MgTa2O5 (Cmcm)

MgTa2O5 was derived from MgV2O5 (Cmcm) by replacing V by Ta.

Method
The geometry is from r2SCAN (our DFT code, 500 eV cutoff) under symmetry constraints. Values from the machine-learned potential CHGNet 0.3.0 follow a separate relaxation.

Computing times, on virtual CPUs of a shared Intel Xeon server
Method | k-points | One run
r2SCAN (our DFT code) | 10×10×3 | 3.4 min on 1 CPU
r2SCAN (VASP) | 10×10×3 | not given
r2SCAN+rVV10 (our DFT code) | 10×10×3 | 2.5 min on 1 CPU
TASK (VASP) | 10×10×3 | not given
HISS (our DFT code) | 5×5×2 | 1.9 min on 2 CPUs
HSE06 (our DFT code) | 10×10×3 | 1.8 min on 12 CPUs
CHGNet 0.3.0 | n/a | under 1 s on 1 CPU
One run is the wall time to compute the 16-atom cell from scratch, at fixed geometry with those k-points, plus any analysis of its bands, orbitals and charges, which differs between methods.

A machine-learned potential finds that this structure, once disturbed, distorts and gains at least 27 meV per atom. The density of states is a broadened average over interpolated bands, and can be 20% or more from the value at the Fermi level itself.

Structure
The crystal is orthorhombic (Cmcm). Its primitive cell in extended XYZ format, in Å:
16
Lattice="1.9512 -5.0824 0 1.9512 5.0824 0 0 0 11.3336" pbc="T T T"
O 1.951 1.69 2.833
O 1.951 -1.69 8.5
O 1.951 -4.478 7.115
O 1.951 4.478 4.219
O 1.951 4.478 1.448
O 1.951 -4.478 9.885
O 1.951 -2.916 1.123
O 1.951 2.916 10.211
O 1.951 2.916 6.79
O 1.951 -2.916 4.544
Mg 1.951 -4.237 2.833
Mg 1.951 4.237 8.5
Ta 1.951 -2.759 6.701
Ta 1.951 2.759 4.633
Ta 1.951 2.759 1.034
Ta 1.951 -2.759 10.299

Properties
Property | r2SCAN | CHGNet 0.3.0
Formation energy (eV/atom) | −2.651 | n/a
Volume per atom (Å³) | 14.05 | 14.00
Bulk modulus (GPa) | n/a | 84
Density of states within 0.4 eV of E_F (states/eV per atom) | 0.12 | n/a

It has no band gap in r2SCAN, and the states at the Fermi level are mainly Ta d and O p.

Stability
At 0 K, CHGNet 0.3.0 finds it unstable, with imaginary vibration at the zone centre (down to 51i cm⁻¹).